Relaxed structures: LiGaS2

In LiGaS2, every S atom was replaced by Se or Te. Each began in the structure of LiGaS2, and the atoms and the lattice relaxed within its symmetry.

LiGaS2 (P-4m2), relaxed in PBEsol (Quantum ESPRESSO):
{"group": "P-4m2", "cell": {"a": 3.687, "c": 5.718}, "sites": [["Ga", "1c", 0.5, 0.5, 0.5], ["Li", "1a", 0, 0, 0], ["S", "2g", 0, 0.5, 0.2623]]}

LiGaS2 (P-4m2), relaxed in rSCAN (VASP):
{"group": "P-4m2", "cell": {"a": 3.696, "c": 5.746}, "sites": [["Ga", "1c", 0.5, 0.5, 0.5], ["Li", "1a", 0, 0, 0], ["S", "2g", 0, 0.5, 0.2644]]}

LiGaSe2 (P-4m2), relaxed in rSCAN (VASP):
{"group": "P-4m2", "cell": {"a": 3.916, "c": 6.015}, "sites": [["Ga", "1c", 0.5, 0.5, 0.5], ["Li", "1a", 0, 0, 0], ["Se", "2g", 0, 0.5, 0.2609]]}

LiGaTe2 (P-4m2), relaxed in PBEsol (Quantum ESPRESSO):
{"group": "P-4m2", "cell": {"a": 4.239, "c": 6.431}, "sites": [["Ga", "1c", 0.5, 0.5, 0.5], ["Li", "1a", 0, 0, 0], ["Te", "2g", 0, 0.5, 0.2552]]}

LiGaTe2 (P-4m2), relaxed in rSCAN (VASP):
{"group": "P-4m2", "cell": {"a": 4.265, "c": 6.539}, "sites": [["Ga", "1c", 0.5, 0.5, 0.5], ["Li", "1a", 0, 0, 0], ["Te", "2g", 0, 0.5, 0.2594]]}

LiGaSe2 (P-4m2), held on the lattice of LiGaS2, relaxed in r2SCAN (VASP):
{"group": "P-4m2", "cell": {"a": 3.704, "c": 5.737}, "sites": [["Ga", "1c", 0.5, 0.5, 0.5], ["Li", "1a", 0, 0, 0], ["Se", "2g", 0, 0.5, 0.2484]]}

LiGaSe2 (P-4m2), held on the lattice of LiGaS2, relaxed in PBEsol (Quantum ESPRESSO):
{"group": "P-4m2", "cell": {"a": 3.687, "c": 5.718}, "sites": [["Ga", "1c", 0.5, 0.5, 0.5], ["Li", "1a", 0, 0, 0], ["Se", "2g", 0, 0.5, 0.2461]]}

LiGaSe2 (P-4m2), held on the lattice of LiGaS2, relaxed in rSCAN (VASP):
{"group": "P-4m2", "cell": {"a": 3.695, "c": 5.748}, "sites": [["Ga", "1c", 0.5, 0.5, 0.5], ["Li", "1a", 0, 0, 0], ["Se", "2g", 0, 0.5, 0.2485]]}
